Relaxed structures: RhPt2Al3

Films of RhPt2Al3 with (110) faces were cut to different thicknesses. Each has the bulk's composition, and bare surfaces. The in-plane lattice was held at the bulk's, and all atoms relaxed.

RhPt2Al3 (P4/mmm), relaxed in r2SCAN:
{"group": "P4/mmm", "cell": {"a": 2.926, "c": 9.828}, "sites": [["Al", "1d", 0.5, 0.5, 0.5], ["Al", "2h", 0.5, 0.5, 0.1572], ["Pt", "2g", 0, 0, 0.328], ["Rh", "1a", 0, 0, 0]]}

RhPt2Al3 (P4/mmm), relaxed in r2SCAN+SOC:
{"group": "P4/mmm", "cell": {"a": 2.914, "c": 9.892}, "sites": [["Al", "1d", 0.5, 0.5, 0.5], ["Al", "2h", 0.5, 0.5, 0.157], ["Pt", "2g", 0, 0, 0.3281], ["Rh", "1a", 0, 0, 0]]}

The (110) surface of RhPt2Al3 (P4/mmm), 4.1 Å film, relaxed in r2SCAN:
12
Lattice="9.8362 0 0 0 4.1359 0 0 0 15.0588" pbc="T T F"
Al 4.918 0 6.519
Rh 0 2.068 6.511
Pt 3.275 2.068 6.503
Pt 6.562 2.068 6.503
Al 1.592 0 6.558
Al 8.244 0 6.558
Rh 0 0 8.548
Al 1.592 2.068 8.501
Al 4.918 2.068 8.54
Al 8.244 2.068 8.501
Pt 3.275 0 8.556
Pt 6.562 0 8.556

The (110) surface of RhPt2Al3 (P4/mmm), 4.1 Å film, relaxed in PBEsol:
12
Lattice="9.8654 0 0 0 4.1174 0 0 0 15.0588" pbc="T T F"
Al 1.584 0 6.525
Al 4.933 0 6.522
Al 8.281 0 6.525
Rh 0 2.059 6.52
Pt 3.247 2.059 6.523
Pt 6.618 2.059 6.523
Rh 0 0 8.538
Pt 3.247 0 8.536
Pt 6.618 0 8.536
Al 1.584 2.059 8.533
Al 4.933 2.059 8.537
Al 8.281 2.059 8.533

The (110) surface of RhPt2Al3 (P4/mmm), 4.1 Å film, relaxed in r2SCAN+SOC:
12
Lattice="9.8921 0 0 0 4.1206 0 0 0 15.0588" pbc="T T F"
Al 4.946 0 6.53
Rh 0 2.06 6.509
Pt 3.274 2.06 6.513
Pt 6.618 2.06 6.513
Al 1.601 0 6.552
Al 8.292 0 6.552
Rh 0 0 8.549
Pt 3.274 0 8.546
Pt 6.618 0 8.546
Al 1.601 2.06 8.507
Al 4.946 2.06 8.529
Al 8.292 2.06 8.507

The (110) surface of RhPt2Al3 (P4/mmm), 6.2 Å film, relaxed in r2SCAN:
18
Lattice="9.8362 0 0 0 4.1359 0 0 0 17.1177" pbc="T T F"
Al 1.611 0 6.433
Al 4.918 0 6.424
Al 8.226 0 6.433
Rh 0 2.068 6.548
Pt 3.203 2.068 6.608
Pt 6.633 2.068 6.608
Rh 0 0 8.559
Pt 3.276 0 8.559
Pt 6.56 0 8.559
Al 1.529 2.068 8.559
Al 4.918 2.068 8.559
Al 8.307 2.068 8.559
Pt 3.203 2.068 10.509
Pt 6.633 2.068 10.509
Rh 0 2.068 10.57
Al 1.611 0 10.684
Al 4.918 0 10.694
Al 8.226 0 10.684

The (110) surface of RhPt2Al3 (P4/mmm), 6.2 Å film, relaxed in PBEsol:
18
Lattice="9.8654 0 0 0 4.1174 0 0 0 17.1177" pbc="T T F"
Al 1.605 0 6.428
Al 4.933 0 6.423
Al 8.26 0 6.428
Rh 0 2.059 6.558
Pt 3.21 2.059 6.62
Pt 6.655 2.059 6.62
Rh 0 0 8.559
Pt 3.285 0 8.559
Pt 6.58 0 8.559
Al 1.533 2.059 8.559
Al 4.933 2.059 8.559
Al 8.332 2.059 8.559
Pt 3.21 2.059 10.497
Pt 6.655 2.059 10.497
Rh 0 2.059 10.56
Al 1.605 0 10.689
Al 4.933 0 10.695
Al 8.26 0 10.689

The (110) surface of RhPt2Al3 (P4/mmm), 6.2 Å film, relaxed in r2SCAN+SOC:
18
Lattice="9.8921 0 0 0 4.1206 0 0 0 17.1177" pbc="T T F"
Al 1.62 0 6.434
Al 4.946 0 6.436
Al 8.272 0 6.434
Rh 0 2.06 6.544
Pt 3.215 2.06 6.619
Pt 6.678 2.06 6.619
Rh 0 0 8.559
Pt 3.286 0 8.559
Pt 6.606 0 8.559
Al 1.531 2.06 8.559
Al 4.946 2.06 8.559
Al 8.361 2.06 8.559
Pt 3.215 2.06 10.499
Pt 6.678 2.06 10.499
Rh 0 2.06 10.573
Al 1.62 0 10.684
Al 4.946 0 10.682
Al 8.272 0 10.684

The (110) surface of RhPt2Al3 (P4/mmm), 8.2 Å film, relaxed in r2SCAN:
24
Lattice="9.8362 0 0 0 4.1359 0 0 0 19.1765" pbc="T T F"
Al 1.62 0 6.386
Al 8.216 0 6.386
Al 4.918 0 6.454
Rh 0 2.068 6.494
Pt 3.236 2.068 6.628
Pt 6.6 2.068 6.628
Al 1.499 2.068 8.49
Al 4.918 2.068 8.534
Al 8.337 2.068 8.49
Rh 0 0 8.561
Pt 3.174 0 8.633
Pt 6.662 0 8.633
Pt 3.174 2.068 10.543
Pt 6.662 2.068 10.543
Al 4.918 0 10.643
Rh 0 2.068 10.616
Al 1.499 0 10.687
Al 8.337 0 10.687
Pt 3.236 0 12.548
Pt 6.6 0 12.548
Rh 0 0 12.682
Al 4.918 2.068 12.722
Al 1.62 2.068 12.79
Al 8.216 2.068 12.79

The (110) surface of RhPt2Al3 (P4/mmm), 8.2 Å film, relaxed in PBEsol:
24
Lattice="9.8654 0 0 0 4.1174 0 0 0 19.1765" pbc="T T F"
Al 1.616 0 6.388
Al 4.933 0 6.44
Al 8.25 0 6.388
Rh 0 2.059 6.517
Pt 3.245 2.059 6.643
Pt 6.621 2.059 6.643
Al 1.509 2.059 8.503
Al 4.933 2.059 8.536
Al 8.357 2.059 8.503
Rh 0 0 8.566
Pt 3.197 0 8.633
Pt 6.668 0 8.633
Pt 3.197 2.059 10.543
Pt 6.668 2.059 10.543
Al 4.933 0 10.641
Rh 0 2.059 10.611
Al 1.509 0 10.673
Al 8.357 0 10.673
Pt 3.245 0 12.534
Pt 6.621 0 12.534
Rh 0 0 12.66
Al 4.933 2.059 12.736
Al 1.616 2.059 12.789
Al 8.25 2.059 12.789

The (110) surface of RhPt2Al3 (P4/mmm), 8.2 Å film, relaxed in r2SCAN+SOC:
24
Lattice="9.8921 0 0 0 4.1206 0 0 0 19.1765" pbc="T T F"
Al 1.641 0 6.39
Al 8.251 0 6.39
Al 4.946 0 6.461
Rh 0 2.06 6.496
Pt 3.249 2.06 6.644
Pt 6.644 2.06 6.644
Al 1.507 2.06 8.496
Al 4.946 2.06 8.535
Al 8.385 2.06 8.496
Rh 0 0 8.557
Pt 3.197 0 8.636
Pt 6.695 0 8.636
Pt 3.197 2.06 10.541
Pt 6.695 2.06 10.541
Al 4.946 0 10.641
Rh 0 2.06 10.619
Al 1.507 0 10.681
Al 8.385 0 10.681
Pt 3.249 0 12.532
Pt 6.644 0 12.532
Rh 0 0 12.681
Al 4.946 2.06 12.715
Al 1.641 2.06 12.787
Al 8.251 2.06 12.787

The (110) surface of RhPt2Al3 (P4/mmm), 10.3 Å film, relaxed in r2SCAN:
30
Lattice="9.8362 0 0 0 4.1359 0 0 0 21.2353" pbc="T T F"
Al 1.637 0 6.384
Al 4.918 0 6.439
Al 8.199 0 6.384
Rh 0 2.068 6.485
Pt 3.253 2.068 6.647
Pt 6.583 2.068 6.647
Rh 0 0 8.538
Al 1.506 2.068 8.469
Al 8.33 2.068 8.469
Al 4.918 2.068 8.552
Pt 3.202 0 8.676
Pt 6.634 0 8.676
Al 1.482 0 10.618
Al 4.918 0 10.618
Al 8.354 0 10.618
Rh 0 2.068 10.618
Pt 3.158 2.068 10.618
Pt 6.678 2.068 10.618
Pt 3.202 0 12.56
Pt 6.634 0 12.56
Rh 0 0 12.697
Al 4.918 2.068 12.683
Al 1.506 2.068 12.766
Al 8.33 2.068 12.766
Pt 3.253 2.068 14.588
Pt 6.583 2.068 14.588
Al 4.918 0 14.796
Rh 0 2.068 14.75
Al 1.637 0 14.852
Al 8.199 0 14.852

The (110) surface of RhPt2Al3 (P4/mmm), 10.3 Å film, relaxed in PBEsol:
30
Lattice="9.8654 0 0 0 4.1174 0 0 0 21.2353" pbc="T T F"
Al 1.63 0 6.381
Al 4.933 0 6.435
Al 8.236 0 6.381
Rh 0 2.059 6.509
Pt 3.255 2.059 6.664
Pt 6.611 2.059 6.664
Rh 0 0 8.549
Al 1.512 2.059 8.485
Al 8.353 2.059 8.485
Al 4.933 2.059 8.554
Pt 3.219 0 8.679
Pt 6.646 0 8.679
Al 1.49 0 10.618
Al 4.933 0 10.618
Al 8.375 0 10.618
Rh 0 2.059 10.618
Pt 3.175 2.059 10.618
Pt 6.69 2.059 10.618
Pt 3.219 0 12.556
Pt 6.646 0 12.556
Rh 0 0 12.686
Al 4.933 2.059 12.681
Al 1.512 2.059 12.75
Al 8.353 2.059 12.75
Pt 3.255 2.059 14.571
Pt 6.611 2.059 14.571
Rh 0 2.059 14.726
Al 4.933 0 14.801
Al 1.63 0 14.854
Al 8.236 0 14.854

The (110) surface of RhPt2Al3 (P4/mmm), 10.3 Å film, relaxed in r2SCAN+SOC:
30
Lattice="9.8921 0 0 0 4.1206 0 0 0 21.2353" pbc="T T F"
Al 1.658 0 6.391
Al 4.946 0 6.44
Al 8.234 0 6.391
Rh 0 2.06 6.487
Pt 3.279 2.06 6.665
Pt 6.613 2.06 6.665
Rh 0 0 8.536
Al 1.514 2.06 8.472
Al 8.378 2.06 8.472
Al 4.946 2.06 8.564
Pt 3.219 0 8.681
Pt 6.673 0 8.681
Al 1.489 0 10.618
Al 4.946 0 10.618
Al 8.403 0 10.618
Rh 0 2.06 10.618
Pt 3.172 2.06 10.618
Pt 6.72 2.06 10.618
Pt 3.219 0 12.555
Pt 6.673 0 12.555
Rh 0 0 12.7
Al 4.946 2.06 12.672
Al 1.514 2.06 12.763
Al 8.378 2.06 12.763
Pt 3.279 2.06 14.57
Pt 6.613 2.06 14.57
Rh 0 2.06 14.748
Al 1.658 0 14.844
Al 4.946 0 14.795
Al 8.234 0 14.844
